Relaxed structures: MoSi2

In MoSi2, one Si atom in 18 was replaced by Be, Ru or Pd. All runs used one cell of 27 atoms, in which the atoms and the lattice relaxed.

MoSi2 (P6222), relaxed in r2SCAN+D3(BJ)-ATM:
{"group": "P6_222", "cell": {"a": 4.568, "c": 6.56}, "sites": [["Mo", "3d", 0, 0.5, "1/6"], ["Si", "6j", 0.1638, 0.3277, 0.5]]}

Be substituting for Si in MoSi2 (P6222), 1 in 18, relaxed in r2SCAN:
27
Lattice="6.9029 3.9815 0.0086 6.9029 -3.9815 0.0086 -4.6102 0 -6.4936" pbc="T T T"
Si 0.068 -1.352 -6.475
Si 8.114 0.674 -4.401
Mo 3.444 -1.988 -4.297
Si 5.709 -0.653 -4.332
Si 1.136 -0.647 -4.308
Si -1.122 0.641 -4.328
Si 3.467 0.65 -4.318
Mo 1.152 1.98 -4.321
Mo 5.746 1.99 -4.317
Si 3.414 3.346 -4.336
Mo 5.751 -1.988 -2.179
Si 8.059 -0.647 -2.169
Si 5.729 0.65 -2.159
Mo 3.449 1.99 -2.159
Mo 8.044 1.98 -2.155
Si 3.486 -0.653 -2.144
Si 10.318 0.641 -2.149
Si 1.081 0.674 -2.075
Si 5.782 3.346 -2.141
Be 6.903 -2.66 0.009
Si 9.127 -1.352 -0.001
Mo 2.327 -0.016 0.003
Mo 6.903 0.015 0.009
Mo 11.479 -0.016 0.014
Si 4.606 1.291 0.005
Si 9.2 1.291 0.012
Si 6.903 2.757 0.009

Be substituting for Si in MoSi2 (P6222), 1 in 18, relaxed in PBEsol:
27
Lattice="6.8871 3.973 0.0087 6.8871 -3.973 0.0087 -4.5997 0 -6.4813" pbc="T T T"
Si 0.07 -1.352 -6.463
Mo -2.279 -0.016 -6.477
Si 8.095 0.675 -4.395
Mo 3.436 -1.985 -4.291
Si 5.7 -0.653 -4.324
Si 1.135 -0.644 -4.298
Si -1.122 0.642 -4.32
Si 3.457 0.649 -4.309
Mo 1.15 1.975 -4.313
Mo 5.733 1.986 -4.31
Si 3.409 3.337 -4.326
Mo 5.738 -1.985 -2.173
Si 8.04 -0.644 -2.166
Si 5.717 0.649 -2.155
Mo 3.441 1.986 -2.154
Mo 8.025 1.975 -2.151
Si 3.475 -0.653 -2.14
Si 10.297 0.642 -2.144
Si 1.079 0.675 -2.069
Si 5.765 3.337 -2.138
Be 6.887 -2.654 0.009
Si 9.105 -1.352 -0.001
Mo 6.887 0.013 0.009
Mo 11.454 -0.016 0.013
Si 4.596 1.29 0.005
Si 9.179 1.29 0.012
Si 6.887 2.75 0.009

Be substituting for Si in MoSi2 (P6222), 1 in 18, relaxed in r2SCAN+D3(BJ)-ATM:
27
Lattice="6.8791 3.9677 0.0083 6.8791 -3.9677 0.0083 -4.594 0 -6.4759" pbc="T T T"
Si 0.068 -1.347 -6.458
Mo -2.275 -0.016 -6.472
Si 8.086 0.672 -4.39
Mo 3.433 -1.981 -4.287
Si 5.691 -0.651 -4.32
Si 1.132 -0.644 -4.296
Si -1.119 0.639 -4.316
Si 3.456 0.647 -4.307
Mo 1.148 1.973 -4.31
Mo 5.727 1.983 -4.306
Si 3.403 3.334 -4.324
Mo 5.732 -1.981 -2.172
Si 8.032 -0.644 -2.163
Si 5.709 0.647 -2.153
Mo 3.437 1.983 -2.154
Si 3.474 -0.651 -2.139
Si 10.283 0.639 -2.144
Si 1.078 0.672 -2.069
Mo 8.016 1.973 -2.15
Si 5.762 3.334 -2.135
Be 6.879 -2.651 0.008
Si 9.097 -1.347 -0.002
Mo 6.879 0.014 0.008
Mo 11.439 -0.016 0.013
Si 4.59 1.286 0.005
Si 9.169 1.286 0.011
Si 6.879 2.748 0.008

Ru substituting for Si in MoSi2 (P6222), 1 in 18, relaxed in r2SCAN:
27
Lattice="6.9636 4.0189 0.0277 6.9636 -4.0189 0.0277 -4.6693 0 -6.521" pbc="T T T"
Si 0.106 -1.382 -6.471
Mo -2.263 -0.064 -6.468
Si 4.62 1.308 -6.478
Si 5.733 -0.63 -4.356
Si 8.143 0.656 -4.389
Si 1.144 -0.646 -4.313
Si -1.115 0.627 -4.329
Si 3.49 0.657 -4.309
Mo 1.145 1.998 -4.316
Mo 5.794 2.014 -4.301
Si 3.418 3.378 -4.344
Mo 3.496 -1.983 -4.231
Mo 5.762 -1.983 -2.235
Si 8.114 -0.646 -2.153
Si 5.768 0.657 -2.156
Mo 3.464 2.014 -2.165
Si 3.525 -0.63 -2.11
Si 10.373 0.627 -2.137
Si 1.115 0.656 -2.076
Mo 8.113 1.998 -2.149
Si 5.84 3.378 -2.122
Ru 6.964 -2.724 0.028
Si 9.152 -1.382 0.006
Mo 11.521 -0.064 0.003
Mo 6.964 0.084 0.028
Si 4.638 1.308 0.012
Si 6.964 2.832 0.028

Ru substituting for Si in MoSi2 (P6222), 1 in 18, relaxed in PBEsol:
27
Lattice="6.9418 4.0088 0.0274 6.9418 -4.0088 0.0274 -4.6544 0 -6.5114" pbc="T T T"
Si 0.107 -1.381 -6.465
Mo -2.261 -0.061 -6.46
Si 4.605 1.306 -6.469
Si 8.119 0.658 -4.381
Si 1.143 -0.645 -4.306
Si 5.719 -0.632 -4.35
Si -1.117 0.63 -4.325
Si 3.476 0.657 -4.302
Mo 1.143 1.991 -4.311
Mo 5.775 2.011 -4.299
Si 3.413 3.365 -4.334
Mo 3.483 -1.979 -4.226
Mo 5.746 -1.979 -2.231
Si 8.086 -0.645 -2.151
Si 5.753 0.657 -2.155
Mo 3.454 2.011 -2.158
Si 3.51 -0.632 -2.107
Si 10.346 0.63 -2.132
Si 1.11 0.658 -2.075
Mo 8.086 1.991 -2.146
Si 5.816 3.365 -2.123
Ru 6.942 -2.714 0.027
Si 9.122 -1.381 0.008
Mo 11.49 -0.061 0.003
Mo 6.942 0.082 0.027
Si 4.624 1.306 0.013
Si 6.942 2.821 0.027

Ru substituting for Si in MoSi2 (P6222), 1 in 18, relaxed in r2SCAN+D3(BJ)-ATM:
27
Lattice="6.9387 4.005 0.0273 6.9387 -4.005 0.0273 -4.6522 0 -6.5038" pbc="T T T"
Si 0.102 -1.374 -6.456
Mo -2.255 -0.064 -6.452
Si 4.604 1.303 -6.461
Si 8.113 0.653 -4.376
Si 1.14 -0.644 -4.303
Si 5.714 -0.628 -4.344
Si -1.112 0.625 -4.317
Si 3.478 0.655 -4.299
Mo 1.14 1.992 -4.305
Mo 5.774 2.007 -4.29
Si 3.406 3.366 -4.333
Mo 3.484 -1.977 -4.221
Mo 5.741 -1.977 -2.228
Si 5.747 0.655 -2.151
Mo 3.451 2.007 -2.159
Si 3.511 -0.628 -2.105
Si 8.085 -0.644 -2.146
Si 10.337 0.625 -2.132
Si 1.112 0.653 -2.073
Mo 8.085 1.992 -2.145
Si 5.82 3.366 -2.117
Ru 6.939 -2.714 0.027
Si 9.123 -1.374 0.007
Mo 11.48 -0.064 0.002
Mo 6.939 0.084 0.027
Si 4.621 1.303 0.012
Si 6.939 2.818 0.027

Pd substituting for Si in MoSi2 (P6222), 1 in 18, relaxed in r2SCAN:
27
Lattice="6.9706 4.0181 0.0282 6.9706 -4.0181 0.0282 -4.6743 0 -6.5254" pbc="T T T"
Si 0.096 -1.376 -6.498
Mo -2.256 -0.058 -6.495
Si 4.625 1.313 -6.483
Si 5.737 -0.632 -4.35
Si 8.153 0.65 -4.363
Si 1.143 -0.648 -4.327
Si -1.114 0.623 -4.345
Si 3.495 0.663 -4.312
Mo 1.156 2.001 -4.326
Mo 5.798 2.012 -4.311
Si 3.435 3.374 -4.347
Mo 3.503 -1.992 -4.21
Mo 5.764 -1.992 -2.259
Si 5.772 0.663 -2.157
Mo 3.469 2.012 -2.158
Si 3.53 -0.632 -2.119
Si 8.124 -0.648 -2.142
Si 10.381 0.623 -2.124
Si 1.114 0.65 -2.106
Mo 8.111 2.001 -2.143
Si 5.832 3.374 -2.122
Pd 6.971 -2.708 0.028
Si 9.17 -1.376 0.029
Mo 11.523 -0.058 0.026
Mo 6.971 0.096 0.028
Si 4.642 1.313 0.014
Si 6.971 2.808 0.028

Pd substituting for Si in MoSi2 (P6222), 1 in 18, relaxed in PBEsol:
27
Lattice="6.95 4.0075 0.0277 6.95 -4.0075 0.0277 -4.6601 0 -6.5144" pbc="T T T"
Si 0.099 -1.377 -6.487
Mo -2.251 -0.057 -6.485
Si 4.61 1.31 -6.473
Si 8.13 0.652 -4.358
Si 1.141 -0.647 -4.317
Si 5.724 -0.635 -4.344
Si -1.116 0.626 -4.339
Si 3.481 0.662 -4.304
Mo 1.155 1.994 -4.32
Mo 5.781 2.007 -4.307
Si 3.43 3.363 -4.336
Mo 3.491 -1.987 -4.206
Mo 5.748 -1.987 -2.253
Si 5.759 0.662 -2.155
Mo 3.459 2.007 -2.152
Si 3.516 -0.635 -2.115
Si 8.098 -0.647 -2.142
Si 10.356 0.626 -2.119
Si 1.11 0.652 -2.101
Mo 8.085 1.994 -2.139
Si 5.809 3.363 -2.123
Pd 6.95 -2.698 0.028
Si 9.141 -1.377 0.028
Mo 11.491 -0.057 0.026
Mo 6.95 0.094 0.028
Si 4.63 1.31 0.014
Si 6.95 2.802 0.028

Pd substituting for Si in MoSi2 (P6222), 1 in 18, relaxed in r2SCAN+D3(BJ)-ATM:
27
Lattice="6.9458 4.0041 0.0279 6.9458 -4.0041 0.0279 -4.6575 0 -6.5076" pbc="T T T"
Si 0.093 -1.369 -6.481
Mo -2.248 -0.057 -6.477
Si 4.608 1.308 -6.466
Si 8.123 0.647 -4.35
Si 1.139 -0.646 -4.316
Si 5.719 -0.631 -4.338
Si -1.11 0.621 -4.333
Si 3.483 0.661 -4.301
Mo 1.152 1.994 -4.314
Mo 5.778 2.004 -4.299
Si 3.422 3.362 -4.335
Mo 3.491 -1.985 -4.2
Mo 5.743 -1.985 -2.251
Si 5.751 0.661 -2.151
Mo 3.456 2.004 -2.152
Si 3.515 -0.631 -2.114
Si 8.095 -0.646 -2.136
Si 1.111 0.647 -2.102
Si 10.344 0.621 -2.119
Mo 8.083 1.994 -2.138
Si 5.812 3.362 -2.117
Pd 6.946 -2.698 0.028
Si 9.141 -1.369 0.029
Mo 11.482 -0.057 0.025
Mo 6.946 0.096 0.028
Si 4.626 1.308 0.014
Si 6.946 2.796 0.028
